Hexagonal MgSn4O5 from first principles

This crystal was modelled from MgZn4O5 (P3m1) by rearranging the Mg and Zn atoms into a pattern of space group P63mc, then replacing Zn by Sn.

How was it computed?
VASP relaxed the cell in PBEsol, with PBE PAW potentials (O, Mg, Sn_d), a 520 eV cutoff, Gaussian smearing of 0.1 eV. That geometry also served for the hybrid HSE06@PBE (GPAW). A copy was also relaxed with the machine-learned potential SevenNet-l3i5.

Computing times, on virtual CPUs of a shared server
Method | k-points | One run
PBEsol (VASP) | 7×7×1 | not given
r2SCAN (VASP) | 7×7×1 | not given
HSE06@PBE (GPAW) | 4×4×1 | 9.8 min on 8 CPUs
SevenNet-l3i5 | n/a | under 1 s on 1 CPU
One run is the wall time to compute the 20-atom cell from scratch, at fixed geometry with those k-points, plus any analysis of its bands, orbitals and charges, which differs between methods.

The cell's proportions changed by 41% as it relaxed. A machine-learned potential finds that this structure, once disturbed, distorts and gains at least 89 meV per atom. The HSE06@PBE k-mesh misses a band edge, which was reached by a step of 0.25 eV along the PBEsol bands.

Where are the atoms?
Hexagonal, P63mc (No. 186), with a = 3.319 Å, c = 37.369 Å
O 2b (2/3, 1/3, 0.3934), 2b (2/3, 1/3, 0.2184), 2b (2/3, 1/3, 0.0011), 2b (1/3, 2/3, 0.2817), 2b (1/3, 2/3, 0.1099)
Mg 2b (2/3, 1/3, 0.2751)
Sn 2b (2/3, 1/3, 0.0810), 2b (2/3, 1/3, 0.4721), 2b (1/3, 2/3, 0.3642), 2b (1/3, 2/3, 0.1899)

What does the calculation predict?
Property | Method and value
Band gap (eV) | PBEsol gives 0.38, HSE06@PBE gives 1.11
Formation energy (eV/atom) | PBEsol gives −1.308, SevenNet-l3i5 gives −1.276
Volume per atom (Å³) | PBEsol gives 17.82, SevenNet-l3i5 gives 20.77
Harmonic-mean electron mass (m_e) | PBEsol gives 0.621
Harmonic-mean hole mass (m_e) | PBEsol gives 1.64

In PBEsol the gap is indirect; the valence edge is mainly O p and Sn s; the conduction edge is mainly O p and Sn p.

What is known of its stability?
At 0 K, SevenNet-l3i5 finds a vibration that is very soft or unstable.